Relaxed structures: HfFe6Ga6

In HfFe6Ga6, every Hf atom was replaced by Sc, Y or Zr. Each began in the structure of HfFe6Ga6, and the atoms and the lattice relaxed within its symmetry.

ScFe6Ga6 (Immm), spin-polarized, relaxed in LDA (VASP):
{"group": "Immm", "cell": {"a": 4.868, "b": 8.145, "c": 8.376}, "sites": [["Fe", "4h", 0, 0.256, 0.5], ["Fe", "8k", 0.25, 0.25, 0.25], ["Ga", "4g", 0, 0.3271, 0], ["Ga", "4i", 0, 0, 0.3403], ["Ga", "4j", 0, 0.5, 0.324], ["Sc", "2a", 0, 0, 0]]}

YFe6Ga6 (Immm), spin-polarized, relaxed in LDA (VASP):
{"group": "Immm", "cell": {"a": 4.904, "b": 8.217, "c": 8.437}, "sites": [["Fe", "4h", 0, 0.2567, 0.5], ["Fe", "8k", 0.25, 0.25, 0.25], ["Ga", "4g", 0, 0.3349, 0], ["Ga", "4i", 0, 0, 0.3444], ["Ga", "4j", 0, 0.5, 0.3163], ["Y", "2a", 0, 0, 0]]}

ZrFe6Ga6 (Immm), spin-polarized, relaxed in LDA (VASP):
{"group": "Immm", "cell": {"a": 4.872, "b": 8.139, "c": 8.372}, "sites": [["Fe", "4h", 0, 0.2573, 0.5], ["Fe", "8k", 0.25, 0.25, 0.25], ["Ga", "4g", 0, 0.3329, 0], ["Ga", "4i", 0, 0, 0.3418], ["Ga", "4j", 0, 0.5, 0.3221], ["Zr", "2a", 0, 0, 0]]}

YFe6Ga6 (Immm), held on the lattice of HfFe6Ga6, spin-polarized, relaxed in LDA (VASP):
{"group": "Immm", "cell": {"a": 4.863, "b": 8.113, "c": 8.362}, "sites": [["Fe", "4h", 0, 0.2574, 0.5], ["Fe", "8k", 0.25, 0.25, 0.25], ["Ga", "4g", 0, 0.337, 0], ["Ga", "4i", 0, 0, 0.3445], ["Ga", "4j", 0, 0.5, 0.316], ["Y", "2a", 0, 0, 0]]}
